Relaxed structures: HfCo2Ga

The amount of W in HfCo2Ga was varied, by putting it in place of one Hf atom in cells of 32 and 16 atoms. In each cell the atoms and the lattice relaxed.

HfCo2Ga (P63/mmc), relaxed in r2SCAN+rVV10:
{"group": "P6_3/mmc", "cell": {"a": 4.012, "c": 7.91}, "sites": [["Co", "4f", "1/3", "2/3", 0.5942], ["Ga", "2a", 0, 0, 0], ["Hf", "2c", "1/3", "2/3", 0.25]]}

HfCo2Ga (P63/mmc), relaxed in HSE06:
{"group": "P6_3/mmc", "cell": {"a": 4.023, "c": 7.93}, "sites": [["Co", "4f", "1/3", "2/3", 0.5941], ["Ga", "2a", 0, 0, 0], ["Hf", "2c", "1/3", "2/3", 0.25]]}

W substituting for Hf in HfCo2Ga (P63/mmc), 12.5% W, relaxed in r2SCAN:
{"group": "P-6m2", "cell": {"a": 8.018, "c": 7.901}, "sites": [["Co", "2g", 0, 0, 0.1698], ["Co", "2i", "2/3", "1/3", 0.3441], ["Co", "6n", 0.002, 0.501, 0.1552], ["Co", "6n", 0.161, 0.3221, 0.3478], ["Ga", "2h", "1/3", "2/3", 0.2485], ["Ga", "6n", 0.3367, 0.1683, 0.2513], ["Hf", "1e", "2/3", "1/3", 0], ["Hf", "3j", 0.1624, 0.3248, 0], ["Hf", "3k", 0.0037, 0.5019, 0.5], ["W", "1b", 0, 0, 0.5]]}

W substituting for Hf in HfCo2Ga (P63/mmc), 12.5% W, relaxed in PBEsol:
{"group": "P-6m2", "cell": {"a": 7.988, "c": 7.857}, "sites": [["Co", "2g", 0, 0, 0.1677], ["Co", "2i", "2/3", "1/3", 0.3435], ["Co", "6n", 0.0019, 0.5009, 0.1562], ["Co", "6n", 0.161, 0.322, 0.347], ["Ga", "2h", "1/3", "2/3", 0.2492], ["Ga", "6n", 0.3362, 0.1681, 0.2515], ["Hf", "1e", "2/3", "1/3", 0], ["Hf", "3j", 0.1633, 0.3265, 0], ["Hf", "3k", 0.0035, 0.5018, 0.5], ["W", "1b", 0, 0, 0.5]]}

W substituting for Hf in HfCo2Ga (P63/mmc), 12.5% W, relaxed in r2SCAN+rVV10:
{"group": "P-6m2", "cell": {"a": 7.993, "c": 7.87}, "sites": [["Co", "2g", 0, 0, 0.3442], ["Co", "2i", "2/3", "1/3", 0.1692], ["Co", "6n", 0.1676, 0.3353, 0.1556], ["Co", "6n", 0.5055, 0.011, 0.3475], ["Ga", "2h", "1/3", "2/3", 0.2487], ["Ga", "6n", 0.3302, 0.1651, 0.2512], ["Hf", "1a", 0, 0, 0], ["Hf", "3j", 0.504, 0.0081, 0], ["Hf", "3k", 0.1686, 0.3372, 0.5], ["W", "1f", "2/3", "1/3", 0.5]]}

W substituting for Hf in HfCo2Ga (P63/mmc), 12.5% W, relaxed in HSE06:
{"group": "P-6m2", "cell": {"a": 8.0, "c": 7.903}, "sites": [["Co", "2g", 0, 0, 0.3285], ["Co", "2i", "2/3", "1/3", 0.1637], ["Co", "6n", 0.003, 0.5015, 0.3445], ["Co", "6n", 0.1617, 0.3234, 0.1516], ["Ga", "2h", "1/3", "2/3", 0.2487], ["Ga", "6n", 0.335, 0.1675, 0.2486], ["Hf", "1f", "2/3", "1/3", 0.5], ["Hf", "3j", 0.5015, 0.003, 0], ["Hf", "3k", 0.1618, 0.3236, 0.5], ["W", "1a", 0, 0, 0]]}

W substituting for Hf in HfCo2Ga (P63/mmc), 25% W, relaxed in r2SCAN:
16
Lattice="3.9913 0 0 -1.9956 3.4565 0 0 0 15.7264" pbc="T T T"
Ga 0 0 0.072
Co 1.996 1.152 0.808
W 0 2.304 1.966
Co 1.996 1.152 3.124
Ga 0 0 3.86
Co 0 2.304 4.529
Hf 1.996 1.152 5.847
Co 0 2.304 7.067
Ga 0 0 7.835
Co 1.996 1.152 8.584
Hf 0 2.304 9.829
Co 1.996 1.152 11.074
Ga 0 0 11.823
Co 0 2.304 12.591
Hf 1.996 1.152 13.811
Co 0 2.304 15.129

W substituting for Hf in HfCo2Ga (P63/mmc), 25% W, relaxed in PBEsol:
16
Lattice="3.9786 0 0 -1.9893 3.4456 0 0 0 15.6478" pbc="T T T"
Ga 0 0 0.077
Co 1.989 1.149 0.797
W 0 2.297 1.956
Co 1.989 1.149 3.115
Ga 0 0 3.835
Co 0 2.297 4.51
Hf 1.989 1.149 5.819
Co 0 2.297 7.043
Ga 0 0 7.794
Co 1.989 1.149 8.536
Hf 0 2.297 9.78
Co 1.989 1.149 11.024
Ga 0 0 11.765
Co 0 2.297 12.517
Hf 1.989 1.149 13.741
Co 0 2.297 15.05

W substituting for Hf in HfCo2Ga (P63/mmc), 25% W, relaxed in r2SCAN+rVV10:
16
Lattice="3.9802 0 0 -1.9901 3.4469 0 0 0 15.6686" pbc="T T T"
Ga 0 0 0.071
Co 1.99 1.149 0.802
W 0 2.298 1.959
Co 1.99 1.149 3.115
Ga 0 0 3.846
Co 0 2.298 4.515
Hf 1.99 1.149 5.826
Co 0 2.298 7.045
Ga 0 0 7.805
Co 1.99 1.149 8.552
Hf 0 2.298 9.793
Co 1.99 1.149 11.033
Ga 0 0 11.78
Co 0 2.298 12.541
Hf 1.99 1.149 13.76
Co 0 2.298 15.07

W substituting for Hf in HfCo2Ga (P63/mmc), 25% W, relaxed in HSE06:
16
Lattice="3.9809 0 0 -1.9904 3.4475 0 0 0 15.7229" pbc="T T T"
Ga 0 0 0.096
Co 1.99 1.149 0.795
W 0 2.298 1.965
Co 1.99 1.149 3.135
Ga 0 0 3.834
Co 0 2.298 4.513
Hf 1.99 1.149 5.839
Co 0 2.298 7.066
Ga 0 0 7.835
Co 1.99 1.149 8.568
Hf 0 2.298 9.827
Co 1.99 1.149 11.086
Ga 0 0 11.818
Co 0 2.298 12.587
Hf 1.99 1.149 13.815
Co 0 2.298 15.14
